Tetragonal MnFe3 from first principles

The starting structure is a calculated one from the Alexandria database (agm003164183).

How was it computed?
The geometry is from PBEsol (our DFT code, 420 eV cutoff) under symmetry constraints. Single-point runs followed with r2SCAN (VASP). Values from the machine-learned potential PET-OMat-S follow a separate relaxation.

Computing times, on virtual CPUs of a shared AMD EPYC server
Method | k-points | One run
PBEsol (our DFT code) | 15×15×15 | 66 s on 1 CPU
r2SCAN (VASP) | 15×15×15 | not given
PET-OMat-S | n/a | under 1 s on 1 CPU
PBEsol+DMFT (w2dynamics) | 10×10×10 | not given
One run is the wall time to compute the 4-atom cell from scratch, at fixed geometry with those k-points, plus any analysis of its bands, orbitals and charges, which differs between methods. DMFT's k-points and times are for primitive cells, which can have fewer atoms, and one run covers its bands and all the iterations of its loop.

The formation energy's elemental references include antiferromagnetic fcc Mn. The Fermi velocity is from interpolated bands, which at times puts it 10 to 20% too low. The density of states is a broadened average over interpolated bands, and can be 20% or more from the value at the Fermi level itself. The spins were started parallel, and another order may lie lower.

What does the calculation predict?
Property | Method and value
Formation energy (eV/atom) | PET-OMat-S gives 0.053
Spin moment per atom (μB) | r2SCAN gives 2.66
Volume per atom (Å³) | PET-OMat-S gives 11.24
Bulk modulus (GPa) | PET-OMat-S gives 56
Density of states at E_F (states/eV per atom) | r2SCAN gives 1.05
Mean Fermi velocity (10⁵ m/s) | r2SCAN gives 2.8

The force field MEAM disagrees on the bulk modulus, giving 155 GPa. The hybrid HSE06 in our DFT code has no result, as its electronic state failed the program's own checks. Dynamical mean-field theory (PBEsol+DMFT in w2dynamics; U = 6.6 eV and J = 0.82 eV on Fe d; U = 6 eV and J = 0.76 eV on Mn d) describes the paramagnet at 600 K. Such results depend on U and J. The paramagnet is a Fermi liquid. It has a mass enhancement of 2.0 and unscreened d moments of up to 0.9 μB.

What is known of its stability?
At 0 K, PBEsol finds no imaginary vibration at the zone centre.

Where are the atoms?
The crystal is tetragonal, I4/mmm (No. 139), with a = 3.431 Å, c = 6.992 Å. Its sites are Mn 2a (0, 0, 0); Fe 2b (0, 0, 1/2), 4d (0, 1/2, 1/4).